Relaxed structures: CoCu

Biaxial strain was applied to CoCu in the (0001) plane. Positive strain is tensile. The atoms and the rest of the lattice relaxed, so that the only stress is the imposed one.

CoCu (P63/mmc), spin-polarized, relaxed in PBEsol (GPAW):
{"group": "P6_3/mmc", "cell": {"a": 2.463, "c": 8.338}, "sites": [["Co", "2a", 0, 0, 0], ["Cu", "2c", "1/3", "2/3", 0.25]]}

CoCu (P63/mmc), +0.5% biaxial strain in the (0001) plane, spin-polarized, relaxed in PBEsol (GPAW):
{"group": "P6_3/mmc", "cell": {"a": 2.475, "c": 8.312}, "sites": [["Co", "2a", 0, 0, 0], ["Cu", "2c", "1/3", "2/3", 0.25]]}

CoCu (P63/mmc), +1% biaxial strain in the (0001) plane, spin-polarized, relaxed in PBEsol (GPAW):
{"group": "P6_3/mmc", "cell": {"a": 2.488, "c": 8.287}, "sites": [["Co", "2a", 0, 0, 0], ["Cu", "2c", "1/3", "2/3", 0.25]]}

CoCu (P63/mmc), +1.5% biaxial strain in the (0001) plane, spin-polarized, relaxed in PBEsol (GPAW):
{"group": "P6_3/mmc", "cell": {"a": 2.5, "c": 8.262}, "sites": [["Co", "2a", 0, 0, 0], ["Cu", "2c", "1/3", "2/3", 0.25]]}

CoCu (P63/mmc), +1.5% biaxial strain in the (0001) plane, other dimensions held, spin-polarized, relaxed in PBEsol (GPAW):
{"group": "P6_3/mmc", "cell": {"a": 2.5, "c": 8.337}, "sites": [["Co", "2a", 0, 0, 0], ["Cu", "2c", "1/3", "2/3", 0.25]]}
